Crystal record: Rb2NaLiBr4 (P4mm)

Rb2NaLiBr4 was modelled from RbLiBr2 (P4/nmm) by replacing 50% of the Li by Na in an ordered pattern.

Our DFT code relaxed the cell in HSE06, with our DFT code's soft PAW datasets, plane waves to 420 eV, Gaussian smearing of 0.02 eV. A copy was also relaxed with r2SCAN (our DFT code) and the machine-learned potential PET-MAD-S 1.6.

Computing times, on virtual CPUs of a shared AMD EPYC server
Method | k-points | One run
HSE06 (our DFT code) | 5×5×3 | 1.8 min on 2 CPUs
HSE06 (VASP) | 3×3×2 | not given
r2SCAN (our DFT code) | 5×5×3 | 40 s on 1 CPU
rSCAN (Quantum ESPRESSO) | 5×5×3 | not given
DD-RSH-CAM (VASP) | 3×3×2 | not given
HSE06+BSE (VASP) | 5×5×3 | not given
PET-MAD-S 1.6 | n/a | under 1 s on 1 CPU
One run is the wall time to compute the 8-atom cell from scratch, at fixed geometry with those k-points, plus any analysis of its bands, orbitals and charges, which differs between methods. One run of DD-RSH-CAM (VASP) leaves out the run for its permittivity. Semilocal runs correct the energies, forces and stresses of HSE06 (VASP) for a coarse k-mesh, and a single run's time leaves them out. The time of a method with +BSE in its name includes its semilocal bands and screening, but not the run whose gap it borrows.

A machine-learned potential finds that this structure, once disturbed, distorts and gains at least 15 meV per atom. The formation energy's elemental references include the Br2 molecule.

{"space_group": "P4mm (No. 99)", "abc_angstrom": [5.211, 5.211, 10.226], "angles": [90, 90, 90], "sites": [["Na", "1b", 0.5, 0.5, 0.9143], ["Li", "1a", 0, 0, 0.0946], ["Br", "2c", 0, 0.5, 0.0233], ["Br", "1b", 0.5, 0.5, 0.6417], ["Br", "1a", 0, 0, 0.3392], ["Rb", "1b", 0.5, 0.5, 0.2974], ["Rb", "1a", 0, 0, 0.6661]]}

At 0 K, HSE06 finds no imaginary vibration at the zone centre, though PBEsol in the program VASP finds it unstable against strain.

Property | Method and value
Band gap (eV) | HSE06 gives 4.62, r2SCAN gives 4.34
Formation energy (eV/atom) | HSE06 gives −1.791, r2SCAN gives −1.928, PET-MAD-S 1.6 gives −1.939
Volume per atom (Å³) | HSE06 gives 34.71, r2SCAN gives 33.81, PET-MAD-S 1.6 gives 33.83
Harmonic-mean electron mass (m_e) | r2SCAN gives 0.395

In HSE06 the gap is indirect; the conduction edge is mainly Br s and Rb s. The hybrid DD-RSH-CAM in the program VASP disagrees on the band gap, giving 6.73 eV. Local-orbital LDA in the program SIESTA disagrees on the volume per atom, giving 30.48 Å³. Excitons were added by the Bethe-Salpeter equation (HSE06+BSE, in VASP), on PBEsol bands moved rigidly to the gap of HSE06. The equation's k-mesh and limited bands can put its refractive index 5% off, or 10% near the absorption edge. HSE06's gap is often 1 to 3 eV too narrow in a wide-gap crystal, and about 1 eV in a thin film, which puts the excitons too low by as much, and an index up to 15% too high. In HSE06+BSE, the mean refractive index at 589 nm is 1.83.